Fe3Ir2Ni5 (P3m1)

This crystal was derived from Fe3Co2Ni5 (P3m1; itself made from Ni by substitution) by replacing Co by Ir.

VASP relaxed the cell in PBEsol, with PBE PAW potentials (Fe, Ni, Ir), a 500 eV cutoff, Gaussian smearing of 0.1 eV. That geometry also served for r2SCAN (VASP). A copy was also relaxed with the machine-learned potential MACE-MPA-0.

Computing times, on virtual CPUs of a shared Intel Xeon server
Method | k-points | One run
PBEsol (VASP) | 15×15×2 | 4.4 min on 8 CPUs
r2SCAN (VASP) | 15×15×2 | 15 min on 8 CPUs
MACE-MPA-0 | n/a | under 1 s on 1 CPU
One run is the wall time to compute the 10-atom cell from scratch, at fixed geometry with those k-points, plus any analysis of its bands, orbitals and charges, which differs between methods.

The spins were started parallel, and another order may lie lower.

Property | Method and value
Formation energy (eV/atom) | PBEsol gives 0.071, MACE-MPA-0 gives 0.057
Spin moment per atom (μB) | PBEsol gives 0.92, r2SCAN gives 1.27
Volume per atom (Å³) | PBEsol gives 11.58, MACE-MPA-0 gives 12.29
Bulk modulus (GPa) | MACE-MPA-0 gives 200

It has no band gap in PBEsol, and the states at the Fermi level are mainly Ni d and Fe d.

At 0 K, MACE-MPA-0 finds no imaginary vibration at the zone centre. In PBEsol it is unstable against its elements.

{"space_group": "P3m1 (No. 156)", "abc_angstrom": [2.575, 2.575, 20.167], "angles": [90, 90, 120], "sites": [["Fe", "1a", 0, 0, 0.4456], ["Fe", "1a", 0, 0, 0.6552], ["Fe", "1a", 0, 0, 0.8514], ["Ir", "1b", 0.3333, 0.6667, 0.1488], ["Ir", "1b", 0.3333, 0.6667, 0.5512], ["Ni", "1a", 0, 0, 0.0456], ["Ni", "1a", 0, 0, 0.2521], ["Ni", "1b", 0.3333, 0.6667, 0.35], ["Ni", "1b", 0.3333, 0.6667, 0.7525], ["Ni", "1b", 0.3333, 0.6667, 0.9476]]}